Relaxed structures: TiSnTaS6

Sheets with different numbers of (0001) layers were taken from layered TiSnTaS6, stacked as in the bulk. Each sheet stands free in vacuum, and its atoms and in-plane lattice relaxed.

TiSnTaS6 (R3), relaxed in rev-vdW-DF2 (VASP):
{"group": "R3", "cell": {"a": 6.209, "c": 17.074}, "sites": [["S", "9b", 0.0032, 0.6429, 0.9165], ["S", "9b", 0.0216, 0.3389, 0.4171], ["Sn", "3a", 0, 0, 0.9963], ["Ta", "3a", 0, 0, 0.3424], ["Ti", "3a", 0, 0, 0.6605]]}

A sheet of TiSnTaS6 (R3), 1 layer, relaxed in r2SCAN+D3(BJ) (VASP):
9
Lattice="6.1943 0 0 -3.0971 5.3644 0 0 0 15.8559" pbc="T T F"
S -1.051 1.873 6.517
S 2 3.518 6.517
S -0.949 5.338 6.517
Ta 3.097 1.788 7.776
Sn 0 0 8.003
Ti 0 3.576 8.025
S 3.998 0.02 9.34
S 1.116 1.892 9.34
S 4.178 3.452 9.34

A sheet of TiSnTaS6 (R3), 1 layer, relaxed in rev-vdW-DF2 (VASP):
9
Lattice="6.2063 0 0 -3.1031 5.3748 0 0 0 15.8559" pbc="T T F"
S -1.047 1.898 6.501
S 1.983 3.52 6.501
S -0.936 5.332 6.501
Ta 3.103 1.792 7.716
Sn 0 0 8.03
Ti 0 3.583 8.067
S 3.969 0.033 9.352
S 1.147 1.921 9.352
S 4.194 3.421 9.352

A sheet of TiSnTaS6 (R3), 2 layers, relaxed in r2SCAN+D3(BJ) (VASP):
18
Lattice="6.1905 0 0 -3.0953 5.3611 0 0 0 21.5489" pbc="T T F"
S -1.057 1.876 6.471
S 1.999 3.508 6.471
S -0.942 5.338 6.471
Ta 3.095 1.787 7.761
Sn 0 0 7.935
Ti 0 3.574 7.969
S 4.001 0.015 9.294
S 1.108 1.889 9.294
S 4.177 3.457 9.294
S -0.944 1.764 12.257
S 2.039 3.661 12.257
S -1.095 5.297 12.257
Ta 0 3.574 13.529
Ti 0 0 13.749
Sn 3.095 1.787 13.738
S 0.904 1.803 15.08
S -1.986 3.676 15.08
S 1.082 5.243 15.08

A sheet of TiSnTaS6 (R3), 2 layers, relaxed in rev-vdW-DF2 (VASP):
18
Lattice="6.2062 0 0 -3.1031 5.3747 0 0 0 21.5489" pbc="T T F"
S -1.055 1.901 6.483
S 1.984 3.511 6.483
S -0.929 5.338 6.483
Ta 3.103 1.792 7.729
Sn 0 0 7.991
Ti 0 3.583 8.038
S 3.973 0.025 9.337
S 1.138 1.922 9.337
S 4.198 3.428 9.337
S -0.925 1.756 12.209
S 2.044 3.696 12.209
S -1.12 5.297 12.209
Ta 0 3.583 13.455
Sn 3.103 1.792 13.727
Ti 0 0 13.759
S 0.874 1.816 15.065
S -1.967 3.71 15.065
S 1.093 5.224 15.065
